Relaxed structures: BaAuAg

A uniaxial stress strained BaAuAg along [100]. Positive strain is tensile. Indices refer to the conventional cell of the ordered crystal (C2/m). On the hexagonal axes of the simpler crystal in which Ag and Au aren't told apart, [100] is of the type <10-12>. The atoms and the rest of the lattice relaxed, so that the only stress is the imposed one.

BaAuAg (C2/m), relaxed in r2SCAN (VASP):
{"group": "C2/m", "cell": {"a": 11.932, "b": 4.862, "c": 8.371, "beta": 134.54}, "sites": [["Ag", "4i", 0.0008, 0.5, 0.836], ["Au", "4i", 0.0007, 0, 0.6715], ["Ba", "4i", 0.247, 0.5, 0.7464]]}

BaAuAg (C2/m), -0.75% uniaxial strain along [100], relaxed in r2SCAN (VASP):
{"group": "C2/m", "cell": {"a": 11.843, "b": 4.876, "c": 8.354, "beta": 134.36}, "sites": [["Ag", "4i", 0.0011, 0.5, 0.8361], ["Au", "4i", 0.0012, 0, 0.6723], ["Ba", "4i", 0.2472, 0.5, 0.7462]]}

BaAuAg (C2/m), -0.75% uniaxial strain along [100], relaxed in PBEsol (VASP):
{"group": "C2/m", "cell": {"a": 11.622, "b": 4.82, "c": 8.251, "beta": 134.75}, "sites": [["Ag", "4i", 0.0026, 0.5, 0.837], ["Au", "4i", 0.0023, 0, 0.6727], ["Ba", "4i", 0.2474, 0.5, 0.7453]]}

BaAuAg (C2/m), -1.5% uniaxial strain along [100], relaxed in r2SCAN (VASP):
{"group": "C2/m", "cell": {"a": 11.753, "b": 4.888, "c": 8.337, "beta": 134.2}, "sites": [["Ag", "4i", 0.0017, 0.5, 0.8365], ["Au", "4i", 0.0018, 0, 0.6732], ["Ba", "4i", 0.2472, 0.5, 0.7457]]}

BaAuAg (C2/m), -1.5% uniaxial strain along [100], relaxed in PBEsol (VASP):
{"group": "C2/m", "cell": {"a": 11.535, "b": 4.835, "c": 8.216, "beta": 134.45}, "sites": [["Ag", "4i", 0.166, 0.5, 0.1604], ["Au", "4i", 0.1708, 0.5, 0.6756], ["Ba", "4i", 0.0044, 0, 0.2568]]}

BaAuAg (C2/m), -2.25% uniaxial strain along [100], relaxed in r2SCAN (VASP):
{"group": "C2/m", "cell": {"a": 11.663, "b": 4.901, "c": 8.321, "beta": 134.03}, "sites": [["Ag", "4i", 0.0026, 0.5, 0.8372], ["Au", "4i", 0.0029, 0, 0.6745], ["Ba", "4i", 0.2474, 0.5, 0.745]]}

BaAuAg (C2/m), -2.25% uniaxial strain along [100], relaxed in PBEsol (VASP) (doubtful: the cell's symmetry or starting geometry may have kept it from a lower structure):
{"group": "C2/m", "cell": {"a": 11.447, "b": 4.848, "c": 8.18, "beta": 134.13}, "sites": [["Ag", "4i", 0.1663, 0.5, 0.1603], ["Au", "4i", 0.171, 0.5, 0.6766], ["Ba", "4i", 0.0049, 0, 0.2572]]}

BaAuAg (C2/m), -2.25% uniaxial strain along [100], other dimensions held, relaxed in r2SCAN (VASP):
{"group": "C2/m", "cell": {"a": 11.664, "b": 4.863, "c": 8.277, "beta": 133.87}, "sites": [["Ag", "4i", 0.001, 0.5, 0.8355], ["Au", "4i", 0.0015, 0, 0.673], ["Ba", "4i", 0.2474, 0.5, 0.7461]]}

BaAuAg (C2/m), -2.25% uniaxial strain along [100], other dimensions held, relaxed in PBEsol (VASP) (doubtful: the cells may differ in a second way, such as a distortion that only some of them made, so their differences needn't come from the stated change):
{"group": "C2/m", "cell": {"a": 11.447, "b": 4.805, "c": 8.176, "beta": 134.24}, "sites": [["Ag", "4i", 0.0482, 0.5, 0.8855], ["Au", "4i", 0.0382, 0, 0.7063], ["Ba", "4i", 0.2471, 0.5, 0.714]]}
